Computed properties of ZrCuGa2 (P4/nmm)

This crystal was built from ZrCuSi2 (P4/nmm) by replacing Si by Ga.

How was it computed?
Structure relaxed by PBEsol in the program Quantum ESPRESSO. Relaxed separately: the machine-learned potential PET-MAD-S 1.6.

Computing times, on virtual CPUs of a shared server
Method | k-points | One run
PBEsol (Quantum ESPRESSO) | 11×11×5 | 4.3 min on 8 CPUs
PET-MAD-S 1.6 | n/a | under 1 s on 1 CPU
One run is the wall time to compute the 8-atom cell from scratch, at fixed geometry with those k-points, plus any analysis of its bands, orbitals and charges, which differs between methods.

The density of states is a broadened average over interpolated bands, and can be 20% or more from the value at the Fermi level itself.

Where are the atoms?
The crystal is tetragonal (P4/nmm). Its primitive cell in extended XYZ format, in Å:
8
Lattice="3.9134 0 0 0 3.9134 0 0 0 8.4138" pbc="T T T"
Ga 0 1.957 1.646
Ga 1.957 0 6.768
Ga 1.957 1.957 4.207
Ga 0 0 4.207
Cu 0 0 0
Cu 1.957 1.957 0
Zr 1.957 0 1.969
Zr 0 1.957 6.445

What does the calculation predict?
Formation energy (eV/atom): PBEsol gives −0.397, PET-MAD-S 1.6 gives −0.378
Volume per atom (Å³): PBEsol gives 16.11, PET-MAD-S 1.6 gives 16.66
Bulk modulus (GPa): PET-MAD-S 1.6 gives 101
Density of states at E_F (states/eV per atom): PBEsol gives 0.37

It has no band gap in PBEsol, and the states at the Fermi level are mainly Zr d and Ga p.

What is known of its stability?
At 0 K, PET-MAD-S 1.6 finds no imaginary vibration in a supercell of 32 atoms.